Relaxed structures: SOBr2

In SOBr2, every Br atom was replaced by Cl or I. Each began in the structure of SOBr2, and the atoms and the lattice relaxed within its symmetry.

SOBr2 (P21/m), relaxed in r2SCAN+D3(BJ) (our DFT code):
{"group": "P2_1/m", "cell": {"a": 4.23, "b": 11.652, "c": 4.375, "beta": 95.6}, "sites": [["Br", "4f", 0.2999, 0.5994, 0.2691], ["O", "2e", 0.1084, 0.25, 0.1851], ["S", "2e", 0.0402, 0.25, 0.855]]}

SOBr2 (P21/m), relaxed in rVV10 (our DFT code):
{"group": "P2_1/m", "cell": {"a": 4.095, "b": 11.683, "c": 4.331, "beta": 95.47}, "sites": [["Br", "4f", 0.3016, 0.5952, 0.2747], ["O", "2e", 0.1249, 0.25, 0.1979], ["S", "2e", 0.0603, 0.25, 0.8592]]}

SOBr2 (P21/m), relaxed in PBEsol+D3(BJ) (VASP):
{"group": "P2_1/m", "cell": {"a": 3.891, "b": 11.438, "c": 4.241, "beta": 94.67}, "sites": [["Br", "4f", 0.3045, 0.5955, 0.2826], ["O", "2e", 0.1307, 0.25, 0.1887], ["S", "2e", 0.0698, 0.25, 0.8467]]}

SOBr2 (P21/m), relaxed in r2SCAN+D3(BJ)-ATM (our DFT code):
{"group": "P2_1/m", "cell": {"a": 4.248, "b": 11.69, "c": 4.386, "beta": 95.64}, "sites": [["Br", "4f", 0.3014, 0.5999, 0.2685], ["O", "2e", 0.1061, 0.25, 0.1841], ["S", "2e", 0.0373, 0.25, 0.8548]]}

SOBr2 (P21/m), relaxed in HSE06+D3(BJ) (our DFT code):
{"group": "P2_1/m", "cell": {"a": 4.339, "b": 11.347, "c": 4.373, "beta": 95.98}, "sites": [["Br", "4f", 0.2966, 0.5987, 0.264], ["O", "2e", 0.1044, 0.25, 0.1844], ["S", "2e", 0.0332, 0.25, 0.8558]]}

SOBr2 (P21/m), relaxed in PBEsol+D3 (SIESTA) (doubtful: it relaxed to a cell whose proportions differ from the given one's by over 8%):
{"group": "P2_1/m", "cell": {"a": 3.853, "b": 11.705, "c": 4.246, "beta": 94.18}, "sites": [["Br", "4f", 0.2984, 0.597, 0.2713], ["O", "2e", 0.1462, 0.25, 0.2027], ["S", "2e", 0.0845, 0.25, 0.8566]]}

SOCl2 (P21/m), relaxed in r2SCAN+D3(BJ) (our DFT code) (doubtful):
{"group": "P2_1/m", "cell": {"a": 4.324, "b": 10.287, "c": 4.385, "beta": 94.67}, "sites": [["Cl", "4f", 0.2818, 0.5957, 0.2601], ["O", "2e", 0.1041, 0.25, 0.1668], ["S", "2e", 0.0308, 0.25, 0.8406]]}

SOCl2 (P21/m), relaxed in rVV10 (our DFT code):
{"group": "P2_1/m", "cell": {"a": 4.168, "b": 10.4, "c": 4.341, "beta": 95.26}, "sites": [["Cl", "4f", 0.2866, 0.5933, 0.2635], ["O", "2e", 0.1182, 0.25, 0.1827], ["S", "2e", 0.0446, 0.25, 0.8477]]}

SOCl2 (P21/m), relaxed in PBEsol+D3(BJ) (VASP):
{"group": "P2_1/m", "cell": {"a": 4.078, "b": 10.277, "c": 4.292, "beta": 95.26}, "sites": [["Cl", "4f", 0.2911, 0.5953, 0.2653], ["O", "2e", 0.1126, 0.25, 0.1793], ["S", "2e", 0.0393, 0.25, 0.8433]]}

SOCl2 (P21/m), relaxed in r2SCAN+D3(BJ)-ATM (our DFT code):
{"group": "P2_1/m", "cell": {"a": 4.339, "b": 10.318, "c": 4.397, "beta": 94.68}, "sites": [["Cl", "4f", 0.2819, 0.5962, 0.26], ["O", "2e", 0.103, 0.25, 0.1655], ["S", "2e", 0.0296, 0.25, 0.8401]]}

SOCl2 (P21/m), relaxed in HSE06+D3(BJ) (our DFT code):
{"group": "P2_1/m", "cell": {"a": 4.402, "b": 10.199, "c": 4.434, "beta": 94.58}, "sites": [["Cl", "4f", 0.2586, 0.097, 0.2811], ["O", "2e", 0.159, 0.75, 0.0954], ["S", "2e", 0.164, 0.25, 0.9791]]}

SOCl2 (P21/m), relaxed in PBEsol+D3 (SIESTA) (doubtful: it relaxed to a cell whose proportions differ from the given one's by over 8%):
{"group": "P2_1/m", "cell": {"a": 4.029, "b": 10.408, "c": 4.298, "beta": 94.94}, "sites": [["Cl", "4f", 0.2862, 0.5943, 0.2588], ["O", "2e", 0.1264, 0.25, 0.1919], ["S", "2e", 0.051, 0.25, 0.8519]]}

SOI2 (P21/m), relaxed in r2SCAN+D3(BJ) (our DFT code):
{"group": "P2_1/m", "cell": {"a": 4.25, "b": 13.207, "c": 4.421, "beta": 95.41}, "sites": [["I", "4f", 0.3222, 0.6017, 0.2888], ["O", "2e", 0.1037, 0.25, 0.1911], ["S", "2e", 0.0471, 0.25, 0.861]]}

SOI2 (P21/m), relaxed in rVV10 (our DFT code):
{"group": "P2_1/m", "cell": {"a": 4.169, "b": 13.167, "c": 4.364, "beta": 94.73}, "sites": [["I", "4f", 0.3133, 0.5978, 0.2924], ["O", "2e", 0.1321, 0.25, 0.2093], ["S", "2e", 0.0835, 0.25, 0.8698]]}

SOI2 (P21/m), relaxed in PBEsol+D3(BJ) (VASP):
{"group": "P2_1/m", "cell": {"a": 3.924, "b": 12.631, "c": 4.199, "beta": 92.81}, "sites": [["I", "4f", 0.3006, 0.5964, 0.3021], ["O", "2e", 0.1632, 0.25, 0.204], ["S", "2e", 0.126, 0.25, 0.8556]]}

SOI2 (P21/m), relaxed in r2SCAN+D3(BJ)-ATM (our DFT code):
{"group": "P2_1/m", "cell": {"a": 4.266, "b": 13.244, "c": 4.435, "beta": 95.45}, "sites": [["I", "4f", 0.3233, 0.6021, 0.2891], ["O", "2e", 0.1018, 0.25, 0.1887], ["S", "2e", 0.0446, 0.25, 0.8598]]}

SOI2 (P21/m), relaxed in HSE06+D3(BJ) (our DFT code):
{"group": "P2_1/m", "cell": {"a": 4.215, "b": 12.847, "c": 4.363, "beta": 95.87}, "sites": [["I", "4f", 0.3158, 0.6005, 0.2816], ["O", "2e", 0.1094, 0.25, 0.2003], ["S", "2e", 0.0511, 0.25, 0.8674]]}

SOI2 (P21/m), relaxed in PBEsol+D3 (SIESTA):
{"group": "P2_1/m", "cell": {"a": 3.922, "b": 12.986, "c": 4.243, "beta": 91.73}, "sites": [["I", "4f", 0.2823, 0.5999, 0.289], ["O", "2e", 0.2024, 0.25, 0.2121], ["S", "2e", 0.1774, 0.25, 0.8631]]}

SOI2 (P21/m), held on the lattice of SOBr2, relaxed in r2SCAN+D3(BJ) (our DFT code):
{"group": "P2_1/m", "cell": {"a": 4.233, "b": 11.645, "c": 4.377, "beta": 95.61}, "sites": [["I", "4f", 0.2929, 0.5898, 0.2816], ["O", "2e", 0.1523, 0.25, 0.2198], ["S", "2e", 0.1001, 0.25, 0.8853]]}

SOI2 (P21/m), held on the lattice of SOBr2, relaxed in rVV10 (our DFT code):
{"group": "P2_1/m", "cell": {"a": 4.095, "b": 11.682, "c": 4.331, "beta": 95.48}, "sites": [["I", "4f", 0.2801, 0.5884, 0.2845], ["O", "2e", 0.1975, 0.25, 0.249], ["S", "2e", 0.1577, 0.25, 0.9051]]}

SOI2 (P21/m), held on the lattice of SOBr2, relaxed in PBEsol+D3(BJ) (VASP):
{"group": "P2_1/m", "cell": {"a": 3.889, "b": 11.44, "c": 4.241, "beta": 94.68}, "sites": [["I", "4f", 0.2733, 0.5884, 0.288], ["O", "2e", 0.2201, 0.25, 0.2394], ["S", "2e", 0.1846, 0.25, 0.8923]]}

SOI2 (P21/m), held on the lattice of SOBr2, relaxed in r2SCAN+D3(BJ)-ATM (our DFT code):
{"group": "P2_1/m", "cell": {"a": 4.246, "b": 11.69, "c": 4.386, "beta": 95.62}, "sites": [["I", "4f", 0.2937, 0.59, 0.2816], ["O", "2e", 0.1497, 0.25, 0.2178], ["S", "2e", 0.0969, 0.25, 0.884]]}

SOI2 (P21/m), held on the lattice of SOBr2, relaxed in HSE06+D3(BJ) (our DFT code):
{"group": "P2_1/m", "cell": {"a": 4.337, "b": 11.347, "c": 4.373, "beta": 95.92}, "sites": [["I", "4f", 0.2929, 0.589, 0.2766], ["O", "2e", 0.1411, 0.25, 0.2144], ["S", "2e", 0.0837, 0.25, 0.8816]]}

SOI2 (P21/m), held on the lattice of SOBr2, relaxed in PBEsol+D3 (SIESTA) (doubtful: it relaxed to a cell whose proportions differ from the given one's by over 8%):
{"group": "P2_1/m", "cell": {"a": 3.852, "b": 11.711, "c": 4.245, "beta": 94.17}, "sites": [["I", "4f", 0.2641, 0.5895, 0.2858], ["O", "2e", 0.2428, 0.25, 0.2432], ["S", "2e", 0.2144, 0.25, 0.8923]]}
